Computed properties of RbNaCdTe2 (Cccm)

This crystal was modelled from RbNaCdTe2 (I-4m2) by rearranging the Na and Cd atoms into a pattern of space group Cccm.

Method
The geometry is from PBEsol (VASP, 450 eV cutoff) under symmetry constraints. Single-point runs followed with the hybrid HSE06 (VASP). Values from the machine-learned potential SevenNet-0 and r2SCAN (GPAW) follow a separate relaxation.

Computing times, on virtual CPUs of a shared Intel Xeon server
Method | k-points | One run
PBEsol (VASP) | 4×4×4 | not given
r2SCAN (GPAW) | 4×4×4 | 5.2 min on 8 CPUs
mTASK (VASP) | 4×4×4 | not given
HSE06 (VASP) | 3×3×2 | not given
RS-DDH (VASP) | 3×3×2 | not given
SevenNet-0 | n/a | under 1 s on 1 CPU
One run is the wall time to compute the 10-atom cell from scratch, at fixed geometry with those k-points, plus any analysis of its bands, orbitals and charges, which differs between methods. One run of RS-DDH (VASP) leaves out the run for its permittivity.

Spin-orbit coupling is left out of the properties listed below, though the crystal holds Te.

Structure
The crystal is orthorhombic (Cccm). Its primitive cell in POSCAR format:
RbNaCdTe2
1.0
2.4013 2.4013 -7.5879
2.4014 2.4014 7.588
4.7637 -4.7637 0
Na Cd Rb Te
2 2 2 4
Direct
0 0.5 0.25
0 0.5 0.75
0.5 0 0.75
0.5 0 0.25
0 0 0
0.5 0.5 0.5
0.6077 0.3401 0
0.1599 0.8923 0.5
0.8401 0.1077 0.5
0.3923 0.6599 0

Properties
Property | Method and value
Band gap (eV) | PBEsol gives 1.40, HSE06 gives 2.26, r2SCAN gives 2.03
Formation energy (eV/atom) | PBEsol gives −0.772, SevenNet-0 gives −0.851
Volume per atom (Å³) | PBEsol gives 34.72, SevenNet-0 gives 37.61, r2SCAN gives 36.25
Bulk modulus (GPa) | PBEsol gives 16, SevenNet-0 gives 11, r2SCAN gives 15
Harmonic-mean electron mass (m_e) | PBEsol gives 0.170
Harmonic-mean hole mass (m_e) | PBEsol gives 0.39

In PBEsol the gap is direct in this ordered cell; the valence edge is mainly Te p; the conduction edge is mainly Te s and Cd s. mTASK in the program VASP disagrees on the harmonic-mean electron mass, giving 1.095 m_e.

Stability
At 0 K, PBEsol finds no imaginary vibration at the zone centre.